Relaxed structures: ScN

The amount of S in ScN was varied, by putting it in place of one N atom in cells of 54, 32 and 16 atoms. In each cell the atoms and the lattice relaxed.

S substituting for N in ScN (Fm-3m), 3.7% S, relaxed in PBE:
{"group": "Fm-3m", "cell": {"a": 13.616}, "sites": [["N", "24e", 0, 0, 0.1653], ["N", "32f", 0.1667, 0.1667, 0.1667], ["N", "48i", 0, 0.1676, 0.3324], ["S", "4b", 0, 0, 0.5], ["Sc", "4a", 0, 0, 0], ["Sc", "24e", 0, 0, 0.3216], ["Sc", "32f", 0.1669, 0.1669, 0.3331], ["Sc", "48h", 0, 0.1673, 0.1673]]}

S substituting for N in ScN (Fm-3m), 6.25% S, relaxed in PBE:
{"group": "Im-3m", "cell": {"a": 9.116}, "sites": [["N", "6b", 0, 0, 0.5], ["N", "24h", 0, 0.2513, 0.2513], ["S", "2a", 0, 0, 0], ["Sc", "8c", 0.25, 0.25, 0.25], ["Sc", "12d", 0, 0.25, 0.5], ["Sc", "12e", 0, 0, 0.2662]]}

S substituting for N in ScN (Fm-3m), 12.5% S, relaxed in PBE:
{"group": "Fm-3m", "cell": {"a": 9.205}, "sites": [["N", "4a", 0, 0, 0], ["N", "24d", 0, 0.25, 0.25], ["S", "4b", 0, 0, 0.5], ["Sc", "8c", 0.25, 0.25, 0.25], ["Sc", "24e", 0, 0, 0.2381]]}
